Relaxed structures: La2FeGaC

In La2FeGaC, a fraction x of the Ga atoms was replaced by Al. Every composition used one cell of 10 atoms with 2 of these sites, and the atoms and the lattice relaxed.

La2FeGaC (P4/mmm), spin-polarized, relaxed in rMS-RPBEl (VASP) (doubtful):
{"group": "P4/mmm", "cell": {"a": 5.377, "c": 3.702}, "sites": [["C", "1b", 0, 0, 0.5], ["Fe", "1a", 0, 0, 0], ["Ga", "1c", 0.5, 0.5, 0], ["La", "2e", 0, 0.5, 0.5]]}

La4Fe2AlGaC2 (I4/mmm), spin-polarized, relaxed in PBEsol (our DFT code):
{"group": "I4/mmm", "cell": {"a": 7.486, "c": 7.31}, "sites": [["Al", "2a", 0, 0, 0], ["C", "4d", 0, 0.5, 0.25], ["Fe", "4c", 0, 0.5, 0], ["Ga", "2b", 0, 0, 0.5], ["La", "8f", 0.25, 0.25, 0.25]]}

La4Fe2AlGaC2 (I4/mmm), spin-polarized, relaxed in rMS-RPBEl (VASP) (doubtful):
{"group": "I4/mmm", "cell": {"a": 7.622, "c": 7.414}, "sites": [["Al", "2a", 0, 0, 0], ["C", "4d", 0, 0.5, 0.25], ["Fe", "4c", 0, 0.5, 0], ["Ga", "2b", 0, 0, 0.5], ["La", "8f", 0.25, 0.25, 0.25]]}

La4Fe2AlGaC2 (I4/mmm), spin-polarized, relaxed in r2SCAN+rVV10 (our DFT code):
{"group": "I4/mmm", "cell": {"a": 7.635, "c": 7.442}, "sites": [["Al", "2a", 0, 0, 0], ["C", "4d", 0, 0.5, 0.25], ["Fe", "4c", 0, 0.5, 0], ["Ga", "2b", 0, 0, 0.5], ["La", "8f", 0.25, 0.25, 0.25]]}

La4Fe2AlGaC2 (I4/mmm), spin-polarized, relaxed in HSE06 (our DFT code) (doubtful):
{"group": "I4/mmm", "cell": {"a": 7.638, "c": 7.757}, "sites": [["Al", "2a", 0, 0, 0], ["C", "4d", 0, 0.5, 0.25], ["Fe", "4c", 0, 0.5, 0], ["Ga", "2b", 0, 0, 0.5], ["La", "8f", 0.25, 0.25, 0.25]]}

La2FeAlC (P4/mmm), spin-polarized, relaxed in r2SCAN (our DFT code):
{"group": "P4/mmm", "cell": {"a": 5.443, "c": 3.74}, "sites": [["Al", "1c", 0.5, 0.5, 0], ["C", "1b", 0, 0, 0.5], ["Fe", "1a", 0, 0, 0], ["La", "2e", 0, 0.5, 0.5]]}

La2FeAlC (P4/mmm), spin-polarized, relaxed in PBEsol (our DFT code):
{"group": "P4/mmm", "cell": {"a": 5.305, "c": 3.66}, "sites": [["Al", "1c", 0.5, 0.5, 0], ["C", "1b", 0, 0, 0.5], ["Fe", "1a", 0, 0, 0], ["La", "2e", 0, 0.5, 0.5]]}

La2FeAlC (P4/mmm), spin-polarized, relaxed in rMS-RPBEl (VASP) (doubtful):
{"group": "P4/mmm", "cell": {"a": 5.401, "c": 3.711}, "sites": [["Al", "1c", 0.5, 0.5, 0], ["C", "1b", 0, 0, 0.5], ["Fe", "1a", 0, 0, 0], ["La", "2e", 0, 0.5, 0.5]]}

La2FeAlC (P4/mmm), spin-polarized, relaxed in HSE06 (our DFT code) (doubtful):
{"group": "P4/mmm", "cell": {"a": 5.412, "c": 3.886}, "sites": [["Al", "1c", 0.5, 0.5, 0], ["C", "1b", 0, 0, 0.5], ["Fe", "1a", 0, 0, 0], ["La", "2e", 0, 0.5, 0.5]]}
